Crystal record: Ti2STe3 (Pm)

The starting structure is a calculated one from the Open Quantum Materials Database.

We optimised the atoms and lattice with plane-wave r2SCAN+rVV10 in VASP, keeping the symmetry. We then ran the hybrid HSE06 (VASP) and optPBE-vdW (VASP) on the result. For comparison we relaxed it with rev-vdW-DF2 (VASP).

Computing times, on virtual CPUs of a shared Intel Xeon server
Method | k-points | One run
r2SCAN+rVV10 (VASP) | 6×10×6 | 4.7 min on 2 CPUs
rev-vdW-DF2 (VASP) | 6×10×6 | 2.8 min on 2 CPUs
optPBE-vdW (VASP) | 6×10×6 | 3.9 min on 1 CPU
HSE06 (VASP) | 6×10×6 | 15 min on 16 CPUs
One run is the wall time to compute the 6-atom cell from scratch, at fixed geometry with those k-points, plus any analysis of its bands, orbitals and charges, which differs between methods. HSE06 (VASP) takes its exact exchange from every second k-point along each axis.

The formation energy's elemental references include the S8 molecule. HSE06 tends to make a metal's bands too wide and its moments too large, so a GGA is often nearer to measurement. optPBE-vdW is a nonlocal van der Waals functional whose exchange was fitted to molecular dimers. The density of states is a broadened average over interpolated bands, and can be 20% or more from the value at the Fermi level itself.

data_Ti2STe3
_symmetry_space_group_name_H-M 'Pm'
_symmetry_Int_Tables_number 6
_cell_length_a 6.398
_cell_length_b 3.677
_cell_length_c 6.596
_cell_angle_alpha 90
_cell_angle_beta 90.84
_cell_angle_gamma 90
loop_
_atom_site_label
_atom_site_fract_x
_atom_site_fract_y
_atom_site_fract_z
S1 0.8424 0.5 0.8124
Ti1 0.9981 0 0.9974
Ti2 0.5253 0.5 0.0055
Te1 0.6842 0 0.2822
Te2 0.3414 0 0.7495
Te3 0.1835 0.5 0.2651

Method | Formation energy (eV/atom) | Volume per atom (Å³) | Density of states at E_F (states/eV per atom)
r2SCAN+rVV10 | −1.019 | 25.86 | 0.34
HSE06 | n/a | n/a | 0.17
rev-vdW-DF2 | −0.905 | 24.98 | 0.45
optPBE-vdW | n/a | n/a | 0.42

It has no band gap in r2SCAN+rVV10, and the states at the Fermi level are mainly Ti d. It has none in HSE06 either.